Relaxed structures: KNbS2

Films of KNbS2 with (11-20) faces were cut to different thicknesses. Each has the bulk's composition, and bare surfaces. The in-plane lattice was held at the bulk's, and all atoms relaxed.

The (11-20) surface of KNbS2 (P63/mmc), 3.4 Å film, relaxed in PBEsol (VASP):
16
Lattice="15.4274 0 0 0 5.9209 0 0 0 14.7092" pbc="T T F"
K 0 2.96 5.981
K 7.714 2.96 5.981
S 9.857 0.613 6.461
S 13.284 0.613 6.461
S 2.143 5.308 6.461
S 5.571 5.308 6.461
Nb 3.857 0.876 7.342
Nb 11.571 5.045 7.342
Nb 11.571 2.085 7.367
Nb 3.857 3.836 7.367
S 2.143 2.348 8.248
S 5.571 2.348 8.248
S 9.857 3.573 8.248
S 13.284 3.573 8.248
K 0 0 8.728
K 7.714 0 8.728

The (11-20) surface of KNbS2 (P63/mmc), 5.1 Å film, relaxed in PBEsol (VASP):
24
Lattice="15.4274 0 0 0 5.9209 0 0 0 16.4184" pbc="T T F"
K 0 2.96 5.959
K 7.714 2.96 5.959
S 9.916 0.738 6.354
S 13.225 0.738 6.354
S 2.202 5.183 6.354
S 5.512 5.183 6.354
Nb 11.571 2.333 6.91
Nb 3.857 3.588 6.91
K 0 0 8.209
Nb 3.857 0.028 8.209
K 7.714 0 8.209
S 2.26 2.107 8.209
S 5.453 2.107 8.209
S 9.974 3.813 8.209
S 13.167 3.813 8.209
Nb 11.571 5.893 8.209
Nb 11.571 2.333 9.508
Nb 3.857 3.588 9.508
S 9.916 0.738 10.065
S 13.225 0.738 10.065
S 2.202 5.183 10.065
S 5.512 5.183 10.065
K 0 2.96 10.46
K 7.714 2.96 10.46

The (11-20) surface of KNbS2 (P63/mmc), 6.8 Å film, relaxed in PBEsol (VASP):
32
Lattice="15.4274 0 0 0 5.9209 0 0 0 18.1275" pbc="T T F"
K 0 2.96 5.84
K 7.714 2.96 5.84
S 9.934 0.927 6.475
S 13.207 0.927 6.475
S 2.221 4.994 6.475
S 5.493 4.994 6.475
Nb 11.571 2.554 6.983
Nb 3.857 3.367 6.983
K 0 0 8.167
K 7.714 0 8.167
Nb 3.857 0.08 8.204
S 2.266 1.984 8.192
S 5.448 1.984 8.192
S 9.979 3.937 8.192
S 13.162 3.937 8.192
Nb 11.571 5.841 8.204
S 9.979 0.977 9.935
S 13.162 0.977 9.935
Nb 11.571 2.88 9.924
Nb 3.857 3.041 9.924
S 2.266 4.944 9.935
S 5.448 4.944 9.935
K 0 2.96 9.96
K 7.714 2.96 9.96
Nb 3.857 0.406 11.145
Nb 11.571 5.514 11.145
S 2.221 2.033 11.652
S 5.493 2.033 11.652
S 9.934 3.888 11.652
S 13.207 3.888 11.652
K 0 0 12.288
K 7.714 0 12.288

The (11-20) surface of KNbS2 (P63/mmc), 8.5 Å film, relaxed in PBEsol (VASP):
40
Lattice="15.4274 0 0 0 5.9209 0 0 0 19.8367" pbc="T T F"
K 0 2.96 5.798
K 7.714 2.96 5.798
S 9.969 0.983 6.434
S 13.172 0.983 6.434
S 2.255 4.938 6.434
S 5.459 4.938 6.434
Nb 11.571 2.666 6.904
Nb 3.857 3.255 6.904
K 0 0 8.085
K 7.714 0 8.085
Nb 3.857 0.095 8.144
Nb 11.571 5.826 8.144
S 2.26 1.976 8.239
S 5.453 1.976 8.239
S 9.974 3.944 8.239
S 13.167 3.944 8.239
S 10.1 0.904 9.918
S 13.041 0.904 9.918
K 0 2.96 9.918
Nb 3.857 2.964 9.918
K 7.714 2.96 9.918
Nb 11.571 2.957 9.918
S 2.386 5.017 9.918
S 5.328 5.017 9.918
S 2.26 1.976 11.598
S 5.453 1.976 11.598
S 9.974 3.944 11.598
S 13.167 3.944 11.598
Nb 3.857 0.095 11.692
Nb 11.571 5.826 11.692
K 0 0 11.751
K 7.714 0 11.751
Nb 11.571 2.666 12.933
Nb 3.857 3.255 12.933
S 9.969 0.983 13.402
S 13.172 0.983 13.402
S 2.255 4.938 13.402
S 5.459 4.938 13.402
K 0 2.96 14.038
K 7.714 2.96 14.038
